Relaxed structures: VW

Films of VW with (100) faces were cut to different thicknesses. Each has the bulk's composition, and bare surfaces. The in-plane lattice was held at the bulk's, and all atoms relaxed.

The (100) surface of VW (Cmmm), 6.2 Å film, relaxed in PBE (GPAW):
8
Lattice="4.4469 0 0 0 4.3075 0 0 0 17.6467" pbc="T T F"
W 0 2.154 6.643
V 2.223 0 6.677
V 0 0 7.99
W 2.223 2.154 7.987
V 2.223 0 9.656
W 0 2.154 9.66
V 0 0 10.97
W 2.223 2.154 11.004

The (100) surface of VW (Cmmm), 7.7 Å film, relaxed in PBE (GPAW):
10
Lattice="4.4469 0 0 0 4.3075 0 0 0 19.1956" pbc="T T F"
V 2.223 0 6.654
W 0 2.154 6.661
V 0 0 8.01
W 2.223 2.154 8.027
V 2.223 0 9.598
W 0 2.154 9.598
V 0 0 11.186
W 2.223 2.154 11.169
V 2.223 0 12.542
W 0 2.154 12.535

The (100) surface of VW (Cmmm), 9.3 Å film, relaxed in PBE (GPAW):
12
Lattice="4.4469 0 0 0 4.3075 0 0 0 20.7445" pbc="T T F"
V 2.223 0 6.624
W 0 2.154 6.636
V 0 0 8.028
W 2.223 2.154 8.019
V 2.223 0 9.554
W 0 2.154 9.604
W 2.223 2.154 11.14
V 0 0 11.191
V 2.223 0 12.716
W 0 2.154 12.726
V 0 0 14.12
W 2.223 2.154 14.109

The (100) surface of VW (Cmmm), 10.8 Å film, relaxed in PBE (GPAW):
14
Lattice="4.4469 0 0 0 4.3075 0 0 0 22.2934" pbc="T T F"
W 0 2.154 6.646
V 2.223 0 6.652
V 0 0 8.009
W 2.223 2.154 8.021
V 2.223 0 9.605
W 0 2.154 9.621
V 0 0 11.147
W 2.223 2.154 11.147
V 2.223 0 12.689
W 0 2.154 12.673
V 0 0 14.284
W 2.223 2.154 14.273
V 2.223 0 15.641
W 0 2.154 15.647
